Computed properties of Y4HfZrO10 (Amm2)

The starting structure is that of La2HfO5 (Cmcm), with half of the Hf replaced by Zr and La replaced by Y in one ordered arrangement.

How was it computed?
Structure relaxed by PBE in the program VASP. Also run on that structure: the hybrid HSE06@PBE (GPAW). Relaxed separately: the machine-learned potential SevenNet-0.

Computing times, on virtual CPUs of a shared server
Method | k-points | One run
PBE (VASP) | 2×6×6 | not given
r2SCAN (Quantum ESPRESSO) | 2×6×6 | 11 min on 16 CPUs
HSE06@PBE (GPAW) | 1×4×4 | not given
SevenNet-0 | n/a | under 1 s on 1 CPU
One run is the wall time to compute the 16-atom cell from scratch, at fixed geometry with those k-points, plus any analysis of its bands, orbitals and charges, which differs between methods.

What does the calculation predict?
Property | Method and value
Band gap (eV) | PBE gives 4.33, HSE06@PBE gives 5.87
Formation energy (eV/atom) | PBE gives −3.579, SevenNet-0 gives −3.549
Volume per atom (Å³) | PBE gives 15.76, SevenNet-0 gives 15.96
Bulk modulus (GPa) | SevenNet-0 gives 141
Harmonic-mean electron mass (m_e) | PBE gives 0.528
Harmonic-mean hole mass (m_e) | PBE gives 1.68

In PBE the gap is indirect; the valence edge is mainly O p; the conduction edge is mainly Y s, O s and Y d.

What is known of its stability?
At 0 K, SevenNet-0 finds no imaginary vibration in a supercell of 64 atoms.

Where are the atoms?
{"space_group": "Amm2 (No. 38)", "abc_angstrom": [10.912, 4.117, 11.229], "angles": [90, 90, 90], "sites": [["O", "4c", 0.3684, 0, 0.0482], ["O", "4c", 0.3349, 0, 0.2912], ["O", "2a", 0, 0, 0.266], ["O", "2b", 0.5, 0, 0.7379], ["O", "4c", 0.1304, 0, 0.9512], ["O", "4c", 0.1612, 0, 0.7081], ["Y", "4c", 0.1832, 0, 0.1395], ["Y", "4c", 0.3147, 0, 0.8601], ["Zr", "2b", 0.5, 0, 0.1767], ["Hf", "2a", 0, 0, 0.8229]]}

Y has 6 O at 2.19 to 2.45 Å; Hf has 6 O at 2.02 to 2.18 Å; Zr has 6 O at 2.04 to 2.21 Å.